Relaxed structures: MgBeCd2Te4

Films of MgBeCd2Te4 with (010) faces were cut to different thicknesses. Each has the bulk's composition, and bare surfaces. Indices refer to the conventional cell of the ordered crystal (Cm). The in-plane lattice was held at the bulk's, and all atoms relaxed.

MgBeCd2Te4 (Cm), relaxed in HSE06:
{"group": "Cm", "cell": {"a": 14.775, "b": 4.424, "c": 7.781, "beta": 99.38}, "sites": [["Be", "2a", 0.2506, 0, 0.7471], ["Cd", "2a", 0.0023, 0.5, 0.5102], ["Cd", "2a", 0.493, 0.5, 0.9874], ["Mg", "2a", 0.2514, 0.5, 0.2499], ["Te", "2a", 0.0611, 0.5, 0.187], ["Te", "2a", 0.0832, 0, 0.6958], ["Te", "2a", 0.2999, 0.5, 0.9076], ["Te", "2a", 0.3085, 0, 0.465]]}

MgBeCd2Te4 (Cm), relaxed in PBEsol:
{"group": "Cm", "cell": {"a": 14.628, "b": 4.386, "c": 7.735, "beta": 99.34}, "sites": [["Be", "2a", 0.2511, 0, 0.7482], ["Cd", "2a", 0.0023, 0.5, 0.5102], ["Cd", "2a", 0.4929, 0.5, 0.9867], ["Mg", "2a", 0.2521, 0.5, 0.2494], ["Te", "2a", 0.0602, 0.5, 0.1868], ["Te", "2a", 0.0829, 0, 0.6958], ["Te", "2a", 0.2997, 0.5, 0.9064], ["Te", "2a", 0.3088, 0, 0.4664]]}

MgBeCd2Te4 (Cm), relaxed in r2SCAN+rVV10:
{"group": "Cm", "cell": {"a": 14.719, "b": 4.402, "c": 7.75, "beta": 99.36}, "sites": [["Be", "2a", 0.2508, 0, 0.7476], ["Cd", "2a", 0.0019, 0.5, 0.5101], ["Cd", "2a", 0.4929, 0.5, 0.987], ["Mg", "2a", 0.2517, 0.5, 0.2496], ["Te", "2a", 0.0612, 0.5, 0.1872], ["Te", "2a", 0.0829, 0, 0.6956], ["Te", "2a", 0.3001, 0.5, 0.9085], ["Te", "2a", 0.3086, 0, 0.4644]]}

The (010) surface of MgBeCd2Te4 (Cm), 4.4 Å film, relaxed in HSE06:
16
Lattice="7.7814 -0.0051 0 -2.3977 14.5787 0 0 0 15.1929" pbc="T T F"
Te 3.871 13.588 5.947
Te 3.521 2.759 6.446
Te 1.191 5.923 6.37
Te -1.168 9.965 6.431
Cd 4.037 0.114 7.169
Mg 4.249 11.167 7.165
Be 1.533 3.754 7.318
Cd -0.935 7.384 7.44
Cd 0.263 0.095 7.753
Be 0.334 11.043 7.875
Mg 5.447 3.877 8.028
Cd 2.838 7.404 8.024
Te 2.322 10.048 8.747
Te 0.031 2.676 8.762
Te -0.008 13.213 8.823
Te 5.07 6.299 9.246

The (010) surface of MgBeCd2Te4 (Cm), 4.4 Å film, relaxed in PBEsol:
16
Lattice="7.7353 0 0 -2.3742 14.4337 0 0 0 15.1929" pbc="T T F"
Te 3.848 13.467 5.952
Te 3.494 2.729 6.415
Te 1.184 5.868 6.37
Te -1.149 9.854 6.41
Cd 4.01 0.121 7.183
Mg 4.245 11.066 7.207
Be 1.529 3.712 7.332
Cd -0.924 7.308 7.453
Cd 0.263 0.091 7.74
Be 0.342 10.929 7.86
Mg 5.432 3.849 7.986
Cd 2.823 7.338 8.009
Te 0.038 2.638 8.783
Te 2.306 9.946 8.778
Te -0.003 13.085 8.823
Te 5.035 6.25 9.241

The (010) surface of MgBeCd2Te4 (Cm), 4.4 Å film, relaxed in r2SCAN:
16
Lattice="7.7854 -0.0071 0 -2.4028 14.5944 0 0 0 15.1929" pbc="T T F"
Te 3.863 13.599 5.948
Te 3.525 2.754 6.44
Te 1.185 5.933 6.359
Te -1.175 9.972 6.432
Cd 4.042 0.116 7.185
Mg 4.251 11.18 7.175
Be 1.533 3.757 7.313
Cd -0.933 7.393 7.45
Cd 0.269 0.096 7.743
Be 0.331 11.055 7.88
Mg 5.452 3.883 8.017
Cd 2.841 7.413 8.008
Te 0.026 2.675 8.761
Te 2.324 10.052 8.753
Te -0.016 13.23 8.834
Te 5.065 6.302 9.245

The (010) surface of MgBeCd2Te4 (Cm), 6.6 Å film, relaxed in HSE06:
24
Lattice="7.7814 -0.0051 0 -2.3977 14.5787 0 0 0 17.3859" pbc="T T F"
Te 4.06 13.724 6.182
Te 1.434 6.006 6.253
Te 3.604 2.823 6.36
Te -0.981 10.162 6.532
Cd 3.97 0.129 6.867
Cd -0.854 7.422 6.867
Mg 4.236 11.096 6.899
Be 1.553 3.779 7.084
Te 0.047 2.795 8.693
Mg 5.016 3.533 8.693
Te 5.146 6.297 8.693
Cd 2.434 7.092 8.693
Te 2.406 9.985 8.693
Be 0.006 10.802 8.693
Te 0.002 13.289 8.693
Cd 5.179 14.46 8.693
Be 1.553 3.779 10.302
Cd 3.97 0.129 10.518
Cd -0.854 7.422 10.519
Mg 4.236 11.096 10.487
Te -0.981 10.162 10.854
Te 3.604 2.823 11.026
Te 1.434 6.006 11.133
Te 4.06 13.724 11.204

The (010) surface of MgBeCd2Te4 (Cm), 6.6 Å film, relaxed in PBEsol:
24
Lattice="7.7353 0 0 -2.3742 14.4337 0 0 0 17.3859" pbc="T T F"
Te 4.051 13.617 6.19
Te 1.434 5.952 6.263
Te 3.579 2.799 6.35
Te -0.943 10.067 6.528
Cd 3.961 0.14 6.926
Cd -0.827 7.355 6.928
Mg 4.23 10.992 6.923
Be 1.543 3.738 7.113
Te 0.029 2.745 8.693
Mg 4.968 3.479 8.693
Te 5.095 6.241 8.693
Cd 2.395 7.015 8.693
Te 2.385 9.874 8.693
Be 0.011 10.684 8.693
Te -0.006 13.154 8.693
Cd 5.139 14.304 8.693
Be 1.543 3.738 10.273
Cd 3.961 0.14 10.46
Cd -0.827 7.355 10.458
Mg 4.23 10.992 10.463
Te -0.943 10.067 10.858
Te 3.579 2.799 11.036
Te 1.434 5.952 11.123
Te 4.051 13.617 11.196

The (010) surface of MgBeCd2Te4 (Cm), 6.6 Å film, relaxed in r2SCAN:
24
Lattice="7.7854 -0.0071 0 -2.4028 14.5944 0 0 0 17.3859" pbc="T T F"
Te 1.426 6.018 6.245
Te 4.058 13.738 6.177
Te 3.617 2.823 6.356
Te -0.985 10.168 6.52
Cd 3.982 0.134 6.892
Cd -0.854 7.432 6.894
Mg 4.238 11.106 6.892
Be 1.559 3.782 7.078
Te 0.047 2.793 8.693
Mg 5.027 3.532 8.693
Te 5.127 6.3 8.693
Cd 2.408 7.099 8.693
Te 2.413 9.993 8.693
Be -0.001 10.809 8.693
Te -0.011 13.306 8.693
Cd 5.164 14.471 8.693
Be 1.559 3.782 10.308
Cd 3.982 0.134 10.494
Cd -0.854 7.432 10.492
Mg 4.238 11.106 10.494
Te -0.985 10.168 10.865
Te 3.617 2.823 11.03
Te 1.426 6.018 11.14
Te 4.058 13.738 11.209

The (010) surface of MgBeCd2Te4 (Cm), 8.8 Å film, relaxed in HSE06:
32
Lattice="7.7814 -0.0051 0 -2.3977 14.5787 0 0 0 19.5788" pbc="T T F"
Te 4.074 13.724 5.99
Te 1.366 5.982 6.186
Te 3.61 2.831 6.352
Te -0.993 10.146 6.6
Cd 4.079 0.152 6.935
Mg 4.288 11.205 7.04
Be 1.587 3.812 7.147
Cd -0.838 7.418 7.057
Cd 7.74 0 8.343
Cd 2.499 7.149 8.482
Mg 5.102 3.553 8.583
Te 2.425 10.002 8.698
Be 0.07 10.847 8.659
Te 0.083 13.328 8.727
Te 0.119 2.836 8.774
Te 5.166 6.317 8.882
Te 3.968 13.606 10.697
Te -1.08 10.125 10.804
Te 3.624 2.713 10.881
Be 1.268 3.557 10.919
Te 1.281 6.039 10.851
Mg 3.903 10.843 10.996
Cd 1.3 14.439 11.097
Cd 6.542 7.289 11.236
Be 0.388 11.102 12.432
Cd 0.361 0.129 12.522
Mg 5.487 3.916 12.539
Cd 2.88 7.442 12.643
Te 0.206 2.856 12.979
Te 2.411 10.12 13.227
Te 0.167 13.271 13.392
Te 5.273 6.435 13.589

The (010) surface of MgBeCd2Te4 (Cm), 8.8 Å film, relaxed in PBEsol:
32
Lattice="7.7353 0 0 -2.3742 14.4337 0 0 0 19.5788" pbc="T T F"
Te 4.065 13.62 6.012
Te 1.364 5.933 6.2
Te 3.58 2.797 6.333
Te -0.961 10.045 6.609
Cd 4.071 0.162 7
Cd -0.808 7.348 7.132
Mg 4.296 11.127 7.125
Be 1.584 3.776 7.172
Cd 7.688 0.003 8.359
Cd 2.472 7.073 8.49
Mg 5.063 3.496 8.567
Te 2.406 9.891 8.724
Be 0.072 10.729 8.673
Te 0.081 13.196 8.746
Te 0.114 2.801 8.786
Te 5.124 6.254 8.904
Te 3.937 13.471 10.675
Te 1.268 5.979 10.833
Te -1.073 10.018 10.792
Te 3.593 2.675 10.855
Be 1.259 3.513 10.905
Mg 3.876 10.713 11.012
Cd 1.285 14.29 11.089
Cd 6.5 7.22 11.22
Cd 0.379 0.131 12.447
Be 0.397 10.993 12.406
Mg 5.483 3.91 12.454
Cd 2.883 7.378 12.578
Te 0.226 2.828 12.97
Te 2.393 10.014 13.246
Te 0.177 13.15 13.379
Te 5.252 6.403 13.567

The (010) surface of MgBeCd2Te4 (Cm), 8.8 Å film, relaxed in r2SCAN:
32
Lattice="7.7854 -0.0071 0 -2.4028 14.5944 0 0 0 19.5788" pbc="T T F"
Te 4.07 13.738 5.981
Te 1.363 5.994 6.175
Te 3.62 2.828 6.344
Te -0.996 10.15 6.59
Cd 4.094 0.157 6.961
Mg 4.291 11.216 7.034
Be 1.592 3.815 7.136
Cd -0.828 7.429 7.086
Cd 7.734 -0.004 8.339
Cd 2.485 7.158 8.476
Mg 5.106 3.555 8.579
Te 2.432 10.01 8.697
Be 0.065 10.855 8.657
Te 0.071 13.348 8.732
Te 0.112 2.834 8.763
Te 5.156 6.322 8.886
Te 3.955 13.619 10.693
Te 1.272 6.05 10.847
Te -1.089 10.131 10.816
Te 3.634 2.713 10.882
Be 1.267 3.558 10.922
Mg 3.905 10.852 11
Cd 1.284 14.455 11.102
Cd 6.533 7.293 11.24
Be 0.391 11.113 12.443
Cd 0.373 0.132 12.493
Mg 5.493 3.919 12.544
Cd 2.892 7.455 12.618
Te 0.206 2.853 12.989
Te 2.419 10.125 13.235
Te 0.161 13.291 13.403
Te 5.272 6.44 13.597

The (010) surface of MgBeCd2Te4 (Cm), 11.0 Å film, relaxed in HSE06:
40
Lattice="7.7814 -0.0051 0 -2.3977 14.5787 0 0 0 21.7717" pbc="T T F"
Te 4.131 13.771 6.072
Te 1.425 5.971 6.177
Te 3.617 2.839 6.362
Te -0.961 10.19 6.628
Cd 4.085 0.164 6.889
Cd -0.782 7.452 6.898
Mg 4.3 11.214 7.008
Be 1.596 3.808 7.165
Cd 2.501 7.158 8.506
Cd 5.321 14.572 8.503
Mg 5.115 3.565 8.605
Te 5.179 6.327 8.644
Te 0.081 13.324 8.648
Te 2.437 10.016 8.668
Be 0.083 10.856 8.725
Te 0.122 2.846 8.81
Te 3.643 2.756 10.886
Be 1.295 3.596 10.886
Te 1.342 6.067 10.886
Cd 6.575 7.302 10.886
Te -1.017 10.151 10.886
Mg 3.972 10.834 10.886
Te 4.018 13.641 10.886
Cd 1.319 14.499 10.886
Te 0.122 2.846 12.962
Be 0.083 10.856 13.047
Te 5.179 6.327 13.128
Te 2.437 10.016 13.104
Te 0.081 13.324 13.124
Mg 5.115 3.565 13.167
Cd 2.501 7.158 13.265
Cd 5.321 14.572 13.268
Be 1.596 3.808 14.607
Mg 4.3 11.214 14.764
Cd 4.085 0.164 14.883
Cd -0.782 7.452 14.874
Te -0.961 10.19 15.144
Te 3.617 2.839 15.41
Te 1.425 5.971 15.595
Te 4.131 13.771 15.699

The (010) surface of MgBeCd2Te4 (Cm), 11.0 Å film, relaxed in PBEsol:
40
Lattice="7.7353 0 0 -2.3742 14.4337 0 0 0 21.7717" pbc="T T F"
Te 4.128 13.675 6.106
Te 1.425 5.919 6.203
Te 3.592 2.814 6.364
Te -0.926 10.101 6.642
Cd 4.081 0.178 6.967
Cd -0.749 7.389 6.979
Mg 4.301 11.131 7.075
Be 1.591 3.77 7.206
Cd 2.472 7.079 8.527
Cd 5.292 14.425 8.535
Mg 5.077 3.516 8.612
Te 5.138 6.274 8.666
Te 2.416 9.903 8.68
Be 0.087 10.742 8.745
Te 0.083 13.193 8.672
Te 0.115 2.807 8.831
Te 3.611 2.726 10.886
Be 1.279 3.55 10.886
Te 1.329 6.007 10.886
Cd 6.534 7.226 10.886
Te -0.999 10.042 10.886
Mg 3.954 10.695 10.886
Te 3.997 13.501 10.886
Cd 1.321 14.356 10.886
Te 0.115 2.807 12.94
Be 0.087 10.742 13.027
Te 5.138 6.274 13.106
Te 2.416 9.903 13.092
Te 0.083 13.193 13.099
Mg 5.077 3.516 13.159
Cd 2.472 7.079 13.245
Cd 5.292 14.425 13.237
Be 1.591 3.77 14.565
Mg 4.301 11.131 14.697
Cd 4.081 0.178 14.805
Cd -0.749 7.389 14.793
Te -0.926 10.101 15.13
Te 3.592 2.814 15.408
Te 1.425 5.919 15.569
Te 4.128 13.675 15.665

The (010) surface of MgBeCd2Te4 (Cm), 11.0 Å film, relaxed in r2SCAN:
40
Lattice="7.7854 -0.0071 0 -2.4028 14.5944 0 0 0 21.7717" pbc="T T F"
Te 4.132 13.787 6.067
Te 1.421 5.983 6.168
Te 3.628 2.836 6.353
Te -0.965 10.195 6.609
Cd 4.101 0.169 6.913
Cd -0.774 7.463 6.927
Mg 4.304 11.225 6.999
Be 1.602 3.81 7.155
Cd 2.486 7.167 8.503
Cd 5.313 14.584 8.503
Mg 5.119 3.566 8.601
Te 5.167 6.331 8.646
Te 0.073 13.342 8.649
Te 2.443 10.023 8.661
Be 0.078 10.865 8.714
Te 0.117 2.845 8.801
Te 3.654 2.757 10.886
Be 1.294 3.598 10.886
Te 1.333 6.08 10.886
Cd 6.566 7.308 10.886
Te -1.028 10.156 10.886
Mg 3.969 10.84 10.886
Te 4.013 13.652 10.886
Cd 1.314 14.517 10.886
Te 0.117 2.845 12.971
Te 5.167 6.331 13.126
Te 2.443 10.023 13.11
Be 0.078 10.865 13.057
Te 0.073 13.342 13.122
Mg 5.119 3.566 13.171
Cd 2.486 7.167 13.269
Cd 5.313 14.584 13.269
Be 1.602 3.81 14.617
Cd -0.774 7.463 14.845
Mg 4.304 11.225 14.772
Cd 4.101 0.169 14.859
Te -0.965 10.195 15.163
Te 3.628 2.836 15.418
Te 1.421 5.983 15.604
Te 4.132 13.787 15.705

The (010) surface of MgBeCd2Te4 (Cm), 11.0 Å film, relaxed in r2SCAN+rVV10:
40
Lattice="7.7505 -0.0044 0 -2.3869 14.5242 0 0 0 21.7717" pbc="T T F"
Te 4.128 13.734 6.077
Te 1.418 5.959 6.175
Te 3.62 2.822 6.361
Te -0.949 10.15 6.618
Cd 4.088 0.166 6.941
Cd -0.77 7.426 6.954
Mg 4.289 11.176 7.008
Be 1.599 3.793 7.165
Cd 2.465 7.134 8.511
Cd 5.29 14.517 8.516
Mg 5.101 3.544 8.606
Te 5.137 6.301 8.659
Te 2.436 9.976 8.671
Be 0.08 10.811 8.725
Te 0.074 13.277 8.664
Te 0.119 2.831 8.811
Te 3.641 2.748 10.886
Be 1.289 3.58 10.886
Te 1.326 6.053 10.886
Cd 6.535 7.275 10.886
Te -1.018 10.105 10.886
Mg 3.959 10.782 10.886
Te 3.996 13.587 10.886
Cd 1.309 14.454 10.886
Te 0.119 2.831 12.961
Be 0.08 10.811 13.046
Te 5.137 6.301 13.112
Te 2.436 9.976 13.1
Te 0.074 13.277 13.108
Mg 5.101 3.544 13.166
Cd 2.465 7.134 13.26
Cd 5.29 14.517 13.256
Be 1.599 3.793 14.607
Cd 4.088 0.166 14.831
Cd -0.77 7.426 14.818
Mg 4.289 11.176 14.763
Te -0.949 10.15 15.154
Te 3.62 2.822 15.411
Te 1.418 5.959 15.596
Te 4.128 13.734 15.695
